Relaxed structures: Cu2ZnSiSSe3

Biaxial strain was applied to Cu2ZnSiSSe3 in the (001) plane. Positive strain is tensile. Indices refer to the conventional cell of the ordered crystal (Cm). On the tetragonal axes of the simpler crystal in which S and Se aren't told apart, (001) is of the type {001}. The atoms and the rest of the lattice relaxed, so that the only stress is the imposed one.

Cu2ZnSiSSe3 (Cm), relaxed in WC (GPAW):
{"group": "Cm", "cell": {"a": 7.645, "b": 7.707, "c": 6.623, "beta": 124.85}, "sites": [["Cu", "4b", 0.0004, 0.2352, 0.9998], ["S", "2a", 0.3914, 0.5, 0.7575], ["Se", "2a", 0.3709, 0, 0.7722], ["Se", "4b", 0.3795, 0.261, 0.2615], ["Si", "2a", 0.0014, 0, 0.5179], ["Zn", "2a", 0.0151, 0.5, 0.52]]}

Cu2ZnSiSSe3 (Cm), relaxed in r2SCAN-L (VASP):
{"group": "Cm", "cell": {"a": 7.689, "b": 7.757, "c": 6.688, "beta": 124.66}, "sites": [["Cu", "4b", 0.4995, 0.2659, 0.9993], ["S", "2a", 0.3924, 0.5, 0.754], ["Se", "2a", 0.3677, 0, 0.7694], ["Se", "4b", 0.3807, 0.263, 0.265], ["Si", "2a", 0.0019, 0, 0.518], ["Zn", "2a", 0.0161, 0.5, 0.5202]]}

Cu2ZnSiSSe3 (Cm), relaxed in r2SCAN+D3(BJ) (our DFT code):
{"group": "Cm", "cell": {"a": 7.625, "b": 7.688, "c": 6.618, "beta": 124.8}, "sites": [["Cu", "4b", 0.0003, 0.2349, 0.9998], ["S", "2a", 0.3919, 0.5, 0.7556], ["Se", "2a", 0.3688, 0, 0.7703], ["Se", "4b", 0.3804, 0.2623, 0.2635], ["Si", "2a", 0.0016, 0, 0.5179], ["Zn", "2a", 0.0148, 0.5, 0.5199]]}

Cu2ZnSiSSe3 (Cm), relaxed in PBE0 (our DFT code):
{"group": "Cm", "cell": {"a": 7.692, "b": 7.76, "c": 6.706, "beta": 124.6}, "sites": [["Cu", "4b", 0.4992, 0.2645, 0.9995], ["S", "2a", 0.1083, 0, 0.2491], ["Se", "2a", 0.1355, 0.5, 0.2336], ["Se", "4b", 0.1174, 0.2354, 0.7324], ["Si", "2a", 0.4982, 0.5, 0.4821], ["Zn", "2a", 0.4863, 0, 0.4813]]}

Cu2ZnSiSSe3 (Cm), relaxed in LDA (CP2K):
{"group": "Cm", "cell": {"a": 7.579, "b": 7.635, "c": 6.566, "beta": 124.84}, "sites": [["Cu", "4b", 0.0002, 0.2353, 0.9998], ["S", "2a", 0.392, 0.5, 0.7587], ["Se", "2a", 0.3714, 0, 0.7723], ["Se", "4b", 0.3789, 0.2608, 0.2607], ["Si", "2a", 0.0013, 0, 0.5181], ["Zn", "2a", 0.0157, 0.5, 0.5202]]}

Cu2ZnSiSSe3 (Cm), -0.8% biaxial strain in the (001) plane, relaxed in HSE06 (our DFT code):
{"group": "Cm", "cell": {"a": 7.638, "b": 7.705, "c": 6.735, "beta": 124.15}, "sites": [["Cu", "4b", 0.4994, 0.2647, 0.9994], ["S", "2a", 0.1085, 0, 0.2493], ["Se", "2a", 0.1352, 0.5, 0.2341], ["Se", "4b", 0.1175, 0.2357, 0.732], ["Si", "2a", 0.498, 0.5, 0.4823], ["Zn", "2a", 0.486, 0, 0.4813]]}

Cu2ZnSiSSe3 (Cm), -0.8% biaxial strain in the (001) plane, relaxed in PBEsol (our DFT code):
{"group": "Cm", "cell": {"a": 7.574, "b": 7.632, "c": 6.629, "beta": 124.44}, "sites": [["Cu", "4b", 0.0003, 0.2348, 0.9998], ["S", "2a", 0.3917, 0.5, 0.7582], ["Se", "2a", 0.3712, 0, 0.7725], ["Se", "4b", 0.3791, 0.2609, 0.261], ["Si", "2a", 0.0014, 0, 0.5178], ["Zn", "2a", 0.0154, 0.5, 0.5202]]}

Cu2ZnSiSSe3 (Cm), -0.8% biaxial strain in the (001) plane, relaxed in r2SCAN (our DFT code):
{"group": "Cm", "cell": {"a": 7.609, "b": 7.668, "c": 6.683, "beta": 124.32}, "sites": [["Cu", "4b", 0.4996, 0.2654, 0], ["S", "2a", 0.1085, 0, 0.2454], ["Se", "2a", 0.1318, 0.5, 0.2307], ["Se", "4b", 0.1191, 0.2376, 0.7356], ["Si", "2a", 0.4983, 0.5, 0.4821], ["Zn", "2a", 0.4854, 0, 0.4804]]}

Cu2ZnSiSSe3 (Cm), -0.8% biaxial strain in the (001) plane, relaxed in r2SCAN+D3(BJ) (our DFT code):
{"group": "Cm", "cell": {"a": 7.564, "b": 7.626, "c": 6.645, "beta": 124.32}, "sites": [["Cu", "4b", 0, 0.2346, 0.9999], ["S", "2a", 0.3916, 0.5, 0.7552], ["Se", "2a", 0.3691, 0, 0.7697], ["Se", "4b", 0.3804, 0.262, 0.2639], ["Si", "2a", 0.0018, 0, 0.5178], ["Zn", "2a", 0.0152, 0.5, 0.5199]]}

Cu2ZnSiSSe3 (Cm), -0.8% biaxial strain in the (001) plane, relaxed in PBE0 (our DFT code):
{"group": "Cm", "cell": {"a": 7.631, "b": 7.698, "c": 6.732, "beta": 124.14}, "sites": [["Cu", "4b", 0.4991, 0.2648, 0.9994], ["S", "2a", 0.1091, 0, 0.2497], ["Se", "2a", 0.1353, 0.5, 0.234], ["Se", "4b", 0.1171, 0.2358, 0.7319], ["Si", "2a", 0.4982, 0.5, 0.4823], ["Zn", "2a", 0.4864, 0, 0.4812]]}

Cu2ZnSiSSe3 (Cm), -0.8% biaxial strain in the (001) plane, relaxed in LDA (CP2K):
{"group": "Cm", "cell": {"a": 7.519, "b": 7.574, "c": 6.592, "beta": 124.36}, "sites": [["Cu", "4b", 0.4997, 0.265, 0], ["S", "2a", 0.1087, 0, 0.2421], ["Se", "2a", 0.1286, 0.5, 0.2281], ["Se", "4b", 0.1208, 0.2395, 0.7388], ["Si", "2a", 0.4987, 0.5, 0.4821], ["Zn", "2a", 0.4845, 0, 0.4798]]}

Cu2ZnSiSSe3 (Cm), +0.8% biaxial strain in the (001) plane, relaxed in HSE06 (our DFT code):
{"group": "Cm", "cell": {"a": 7.762, "b": 7.829, "c": 6.685, "beta": 125.08}, "sites": [["Cu", "4b", 0.4993, 0.2641, 0.9996], ["S", "2a", 0.1074, 0, 0.2483], ["Se", "2a", 0.1357, 0.5, 0.2331], ["Se", "4b", 0.1178, 0.2349, 0.7329], ["Si", "2a", 0.4981, 0.5, 0.4819], ["Zn", "2a", 0.4863, 0, 0.4815]]}

Cu2ZnSiSSe3 (Cm), +0.8% biaxial strain in the (001) plane, relaxed in PBEsol (our DFT code):
{"group": "Cm", "cell": {"a": 7.696, "b": 7.755, "c": 6.576, "beta": 125.4}, "sites": [["Cu", "4b", 0.0002, 0.2354, 0.9995], ["S", "2a", 0.393, 0.5, 0.7596], ["Se", "2a", 0.371, 0, 0.7734], ["Se", "4b", 0.3787, 0.2616, 0.26], ["Si", "2a", 0.0014, 0, 0.5181], ["Zn", "2a", 0.0154, 0.5, 0.5201]]}

Cu2ZnSiSSe3 (Cm), +0.8% biaxial strain in the (001) plane, relaxed in r2SCAN (our DFT code):
{"group": "Cm", "cell": {"a": 7.731, "b": 7.792, "c": 6.631, "beta": 125.26}, "sites": [["Cu", "4b", 0.4998, 0.2648, 0.0003], ["S", "2a", 0.1071, 0, 0.2441], ["Se", "2a", 0.132, 0.5, 0.2298], ["Se", "4b", 0.1196, 0.2368, 0.7365], ["Si", "2a", 0.4983, 0.5, 0.4817], ["Zn", "2a", 0.4853, 0, 0.4806]]}

Cu2ZnSiSSe3 (Cm), +0.8% biaxial strain in the (001) plane, relaxed in r2SCAN+D3(BJ) (our DFT code):
{"group": "Cm", "cell": {"a": 7.686, "b": 7.749, "c": 6.591, "beta": 125.28}, "sites": [["Cu", "4b", 0.0002, 0.2352, 0.9996], ["S", "2a", 0.3926, 0.5, 0.7563], ["Se", "2a", 0.3687, 0, 0.7708], ["Se", "4b", 0.3802, 0.2627, 0.263], ["Si", "2a", 0.0016, 0, 0.5181], ["Zn", "2a", 0.0149, 0.5, 0.5198]]}

Cu2ZnSiSSe3 (Cm), +0.8% biaxial strain in the (001) plane, relaxed in PBE0 (our DFT code):
{"group": "Cm", "cell": {"a": 7.754, "b": 7.822, "c": 6.681, "beta": 125.06}, "sites": [["Cu", "4b", 0.4992, 0.2642, 0.9996], ["S", "2a", 0.1076, 0, 0.2485], ["Se", "2a", 0.1356, 0.5, 0.2331], ["Se", "4b", 0.1176, 0.235, 0.7328], ["Si", "2a", 0.4981, 0.5, 0.4819], ["Zn", "2a", 0.4863, 0, 0.4815]]}

Cu2ZnSiSSe3 (Cm), +0.8% biaxial strain in the (001) plane, relaxed in LDA (CP2K):
{"group": "Cm", "cell": {"a": 7.64, "b": 7.696, "c": 6.539, "beta": 125.32}, "sites": [["Cu", "4b", 0, 0.2356, 0.9997], ["S", "2a", 0.3927, 0.5, 0.7594], ["Se", "2a", 0.3713, 0, 0.7727], ["Se", "4b", 0.3785, 0.2611, 0.2601], ["Si", "2a", 0.0013, 0, 0.5182], ["Zn", "2a", 0.016, 0.5, 0.5202]]}

Cu2ZnSiSSe3 (Cm), +1.6% biaxial strain in the (001) plane, relaxed in HSE06 (our DFT code):
{"group": "Cm", "cell": {"a": 7.823, "b": 7.891, "c": 6.66, "beta": 125.55}, "sites": [["Cu", "4b", 0.4992, 0.2639, 0.9997], ["S", "2a", 0.1067, 0, 0.2477], ["Se", "2a", 0.1359, 0.5, 0.2326], ["Se", "4b", 0.118, 0.2345, 0.7334], ["Si", "2a", 0.4981, 0.5, 0.4817], ["Zn", "2a", 0.4864, 0, 0.4817]]}

Cu2ZnSiSSe3 (Cm), +1.6% biaxial strain in the (001) plane, relaxed in PBEsol (our DFT code):
{"group": "Cm", "cell": {"a": 7.757, "b": 7.817, "c": 6.549, "beta": 125.89}, "sites": [["Cu", "4b", 0.0002, 0.2357, 0.9994], ["S", "2a", 0.3936, 0.5, 0.7602], ["Se", "2a", 0.3709, 0, 0.774], ["Se", "4b", 0.3784, 0.2619, 0.2595], ["Si", "2a", 0.0014, 0, 0.5183], ["Zn", "2a", 0.0154, 0.5, 0.52]]}

Cu2ZnSiSSe3 (Cm), +1.6% biaxial strain in the (001) plane, relaxed in r2SCAN (our DFT code):
{"group": "Cm", "cell": {"a": 7.793, "b": 7.854, "c": 6.606, "beta": 125.74}, "sites": [["Cu", "4b", 0.4998, 0.2646, 0.0004], ["S", "2a", 0.1065, 0, 0.2435], ["Se", "2a", 0.1322, 0.5, 0.2293], ["Se", "4b", 0.1198, 0.2365, 0.737], ["Si", "2a", 0.4983, 0.5, 0.4815], ["Zn", "2a", 0.4854, 0, 0.4807]]}

Cu2ZnSiSSe3 (Cm), +1.6% biaxial strain in the (001) plane, relaxed in WC (GPAW):
{"group": "Cm", "cell": {"a": 7.768, "b": 7.831, "c": 6.569, "beta": 125.83}, "sites": [["Cu", "4b", 0.0003, 0.2358, 0.9996], ["S", "2a", 0.3926, 0.5, 0.7588], ["Se", "2a", 0.3707, 0, 0.7732], ["Se", "4b", 0.379, 0.2617, 0.2605], ["Si", "2a", 0.0014, 0, 0.5183], ["Zn", "2a", 0.0151, 0.5, 0.5199]]}

Cu2ZnSiSSe3 (Cm), +1.6% biaxial strain in the (001) plane, relaxed in r2SCAN-L (VASP):
{"group": "Cm", "cell": {"a": 7.813, "b": 7.882, "c": 6.635, "beta": 125.65}, "sites": [["Cu", "4b", 0.4993, 0.2658, 0.9988], ["S", "2a", 0.3937, 0.5, 0.755], ["Se", "2a", 0.3675, 0, 0.7707], ["Se", "4b", 0.3803, 0.2636, 0.264], ["Si", "2a", 0.0018, 0, 0.518], ["Zn", "2a", 0.0162, 0.5, 0.5209]]}

Cu2ZnSiSSe3 (Cm), +1.6% biaxial strain in the (001) plane, relaxed in r2SCAN+D3(BJ) (our DFT code):
{"group": "Cm", "cell": {"a": 7.747, "b": 7.811, "c": 6.565, "beta": 125.77}, "sites": [["Cu", "4b", 0.0002, 0.2354, 0.9995], ["S", "2a", 0.3932, 0.5, 0.7568], ["Se", "2a", 0.3685, 0, 0.7713], ["Se", "4b", 0.38, 0.2631, 0.2626], ["Si", "2a", 0.0016, 0, 0.5183], ["Zn", "2a", 0.0148, 0.5, 0.5197]]}

Cu2ZnSiSSe3 (Cm), +1.6% biaxial strain in the (001) plane, relaxed in PBE0 (our DFT code):
{"group": "Cm", "cell": {"a": 7.815, "b": 7.884, "c": 6.656, "beta": 125.53}, "sites": [["Cu", "4b", 0.4992, 0.2639, 0.9997], ["S", "2a", 0.107, 0, 0.2479], ["Se", "2a", 0.1358, 0.5, 0.2326], ["Se", "4b", 0.1179, 0.2346, 0.7332], ["Si", "2a", 0.4981, 0.5, 0.4817], ["Zn", "2a", 0.4864, 0, 0.4816]]}

Cu2ZnSiSSe3 (Cm), +1.6% biaxial strain in the (001) plane, relaxed in LDA (CP2K):
{"group": "Cm", "cell": {"a": 7.701, "b": 7.757, "c": 6.513, "beta": 125.8}, "sites": [["Cu", "4b", 0.5, 0.2641, 0.0004], ["S", "2a", 0.1067, 0, 0.2399], ["Se", "2a", 0.1287, 0.5, 0.2268], ["Se", "4b", 0.1217, 0.2386, 0.7404], ["Si", "2a", 0.4987, 0.5, 0.4816], ["Zn", "2a", 0.484, 0, 0.4799]]}

Cu2ZnSiSSe3 (Cm), +1.6% biaxial strain in the (001) plane, other dimensions held, relaxed in HSE06 (our DFT code):
{"group": "Cm", "cell": {"a": 7.823, "b": 7.891, "c": 6.746, "beta": 125.03}, "sites": [["Cu", "4b", 0.4994, 0.2641, 0.9996], ["S", "2a", 0.1069, 0, 0.249], ["Se", "2a", 0.1368, 0.5, 0.2342], ["Se", "4b", 0.1172, 0.2341, 0.7319], ["Si", "2a", 0.498, 0.5, 0.4816], ["Zn", "2a", 0.4866, 0, 0.4821]]}

Cu2ZnSiSSe3 (Cm), +1.6% biaxial strain in the (001) plane, other dimensions held, relaxed in PBEsol (our DFT code):
{"group": "Cm", "cell": {"a": 7.757, "b": 7.817, "c": 6.637, "beta": 125.34}, "sites": [["Cu", "4b", 0.0002, 0.2354, 0.9995], ["S", "2a", 0.3936, 0.5, 0.7595], ["Se", "2a", 0.3703, 0, 0.7729], ["Se", "4b", 0.3789, 0.2623, 0.2604], ["Si", "2a", 0.0015, 0, 0.5184], ["Zn", "2a", 0.0151, 0.5, 0.5195]]}

Cu2ZnSiSSe3 (Cm), +1.6% biaxial strain in the (001) plane, other dimensions held, relaxed in r2SCAN (our DFT code):
{"group": "Cm", "cell": {"a": 7.793, "b": 7.854, "c": 6.692, "beta": 125.21}, "sites": [["Cu", "4b", 0.4998, 0.2648, 0.0003], ["S", "2a", 0.1066, 0, 0.2444], ["Se", "2a", 0.1329, 0.5, 0.2305], ["Se", "4b", 0.1193, 0.2361, 0.7358], ["Si", "2a", 0.4981, 0.5, 0.4814], ["Zn", "2a", 0.4857, 0, 0.4811]]}

Cu2ZnSiSSe3 (Cm), +1.6% biaxial strain in the (001) plane, other dimensions held, relaxed in r2SCAN+D3(BJ) (our DFT code):
{"group": "Cm", "cell": {"a": 7.747, "b": 7.811, "c": 6.652, "beta": 125.23}, "sites": [["Cu", "4b", 0.0001, 0.2352, 0.9996], ["S", "2a", 0.3931, 0.5, 0.756], ["Se", "2a", 0.3679, 0, 0.77], ["Se", "4b", 0.3804, 0.2633, 0.2636], ["Si", "2a", 0.0018, 0, 0.5184], ["Zn", "2a", 0.0147, 0.5, 0.5193]]}

Cu2ZnSiSSe3 (Cm), +1.6% biaxial strain in the (001) plane, other dimensions held, relaxed in PBE0 (our DFT code):
{"group": "Cm", "cell": {"a": 7.815, "b": 7.884, "c": 6.741, "beta": 125.02}, "sites": [["Cu", "4b", 0.4993, 0.2641, 0.9996], ["S", "2a", 0.1072, 0, 0.2492], ["Se", "2a", 0.1368, 0.5, 0.2342], ["Se", "4b", 0.1171, 0.2343, 0.7318], ["Si", "2a", 0.498, 0.5, 0.4817], ["Zn", "2a", 0.4866, 0, 0.482]]}

Cu2ZnSiSSe3 (Cm), +1.6% biaxial strain in the (001) plane, other dimensions held, relaxed in LDA (CP2K):
{"group": "Cm", "cell": {"a": 7.701, "b": 7.757, "c": 6.6, "beta": 125.26}, "sites": [["Cu", "4b", 0.5, 0.2644, 0.0003], ["S", "2a", 0.1068, 0, 0.2406], ["Se", "2a", 0.1293, 0.5, 0.2277], ["Se", "4b", 0.1213, 0.2383, 0.7395], ["Si", "2a", 0.4986, 0.5, 0.4816], ["Zn", "2a", 0.4843, 0, 0.4803]]}
